Relaxed structures: HfCu4Zn

In HfCu4Zn, one Hf atom in 4 was replaced by Ti or Zr. All runs used one cell of 24 atoms, in which the atoms and the lattice relaxed.

HfCu4Zn (F-43m), relaxed in vdW-DF3-opt2 (Quantum ESPRESSO):
{"group": "F-43m", "cell": {"a": 6.838}, "sites": [["Cu", "16e", 0.1246, 0.1246, 0.3754], ["Hf", "4a", 0, 0, 0], ["Zn", "4d", 0.25, 0.25, 0.75]]}

HfCu4Zn (F-43m), relaxed in r2SCAN+SOC (our DFT code):
{"group": "F-43m", "cell": {"a": 6.845}, "sites": [["Cu", "16e", 0.1246, 0.1246, 0.3754], ["Hf", "4a", 0, 0, 0], ["Zn", "4d", 0.25, 0.25, 0.75]]}

HfCu4Zn (F-43m), relaxed in HSE06 (our DFT code):
{"group": "F-43m", "cell": {"a": 6.917}, "sites": [["Cu", "16e", 0.1246, 0.1246, 0.3754], ["Hf", "4a", 0, 0, 0], ["Zn", "4d", 0.25, 0.25, 0.75]]}

Ti substituting for Hf in HfCu4Zn (F-43m), 1 in 4, relaxed in r2SCAN (our DFT code):
{"group": "P-43m", "cell": {"a": 6.823}, "sites": [["Cu", "4e", 0.3752, 0.3752, 0.3752], ["Cu", "12i", 0.1237, 0.1237, 0.3735], ["Hf", "3c", 0, 0.5, 0.5], ["Ti", "1a", 0, 0, 0], ["Zn", "4e", 0.2455, 0.2455, 0.7545]]}

Ti substituting for Hf in HfCu4Zn (F-43m), 1 in 4, relaxed in PBEsol (our DFT code):
{"group": "P-43m", "cell": {"a": 6.794}, "sites": [["Cu", "4e", 0.3752, 0.3752, 0.3752], ["Cu", "12i", 0.1237, 0.1237, 0.3735], ["Hf", "3c", 0, 0.5, 0.5], ["Ti", "1a", 0, 0, 0], ["Zn", "4e", 0.2453, 0.2453, 0.7547]]}

Ti substituting for Hf in HfCu4Zn (F-43m), 1 in 4, relaxed in vdW-DF3-opt2 (Quantum ESPRESSO):
{"group": "P-43m", "cell": {"a": 6.817}, "sites": [["Cu", "4e", 0.3751, 0.3751, 0.3751], ["Cu", "12i", 0.1238, 0.1238, 0.3736], ["Hf", "3c", 0, 0.5, 0.5], ["Ti", "1a", 0, 0, 0], ["Zn", "4e", 0.2454, 0.2454, 0.7546]]}

Ti substituting for Hf in HfCu4Zn (F-43m), 1 in 4, relaxed in r2SCAN+SOC (our DFT code):
{"group": "P-43m", "cell": {"a": 6.821}, "sites": [["Cu", "4e", 0.3752, 0.3752, 0.3752], ["Cu", "12i", 0.1237, 0.1237, 0.3735], ["Hf", "3c", 0, 0.5, 0.5], ["Ti", "1a", 0, 0, 0], ["Zn", "4e", 0.2455, 0.2455, 0.7545]]}

Ti substituting for Hf in HfCu4Zn (F-43m), 1 in 4, relaxed in HSE06 (our DFT code):
{"group": "P-43m", "cell": {"a": 6.891}, "sites": [["Cu", "4e", 0.3751, 0.3751, 0.3751], ["Cu", "12i", 0.1236, 0.1236, 0.3732], ["Hf", "3c", 0, 0.5, 0.5], ["Ti", "1a", 0, 0, 0], ["Zn", "4e", 0.2454, 0.2454, 0.7546]]}

Zr substituting for Hf in HfCu4Zn (F-43m), 1 in 4, relaxed in r2SCAN (our DFT code):
{"group": "P-43m", "cell": {"a": 6.855}, "sites": [["Cu", "4e", 0.3756, 0.3756, 0.3756], ["Cu", "12i", 0.1252, 0.1252, 0.3766], ["Hf", "3c", 0, 0.5, 0.5], ["Zn", "4e", 0.2509, 0.2509, 0.7491], ["Zr", "1a", 0, 0, 0]]}

Zr substituting for Hf in HfCu4Zn (F-43m), 1 in 4, relaxed in PBEsol (our DFT code):
{"group": "P-43m", "cell": {"a": 6.824}, "sites": [["Cu", "4e", 0.3755, 0.3755, 0.3755], ["Cu", "12i", 0.1251, 0.1251, 0.3764], ["Hf", "3c", 0, 0.5, 0.5], ["Zn", "4e", 0.2507, 0.2507, 0.7493], ["Zr", "1a", 0, 0, 0]]}

Zr substituting for Hf in HfCu4Zn (F-43m), 1 in 4, relaxed in vdW-DF3-opt2 (Quantum ESPRESSO):
{"group": "P-43m", "cell": {"a": 6.847}, "sites": [["Cu", "4e", 0.3755, 0.3755, 0.3755], ["Cu", "12i", 0.1253, 0.1253, 0.3765], ["Hf", "3c", 0, 0.5, 0.5], ["Zn", "4e", 0.2509, 0.2509, 0.7491], ["Zr", "1a", 0, 0, 0]]}

Zr substituting for Hf in HfCu4Zn (F-43m), 1 in 4, relaxed in r2SCAN+SOC (our DFT code):
{"group": "P-43m", "cell": {"a": 6.853}, "sites": [["Cu", "4e", 0.3756, 0.3756, 0.3756], ["Cu", "12i", 0.1253, 0.1253, 0.3767], ["Hf", "3c", 0, 0.5, 0.5], ["Zn", "4e", 0.251, 0.251, 0.749], ["Zr", "1a", 0, 0, 0]]}

Zr substituting for Hf in HfCu4Zn (F-43m), 1 in 4, relaxed in HSE06 (our DFT code):
{"group": "P-43m", "cell": {"a": 6.923}, "sites": [["Cu", "4e", 0.3755, 0.3755, 0.3755], ["Cu", "12i", 0.1251, 0.1251, 0.3763], ["Hf", "3c", 0, 0.5, 0.5], ["Zn", "4e", 0.2505, 0.2505, 0.7495], ["Zr", "1a", 0, 0, 0]]}
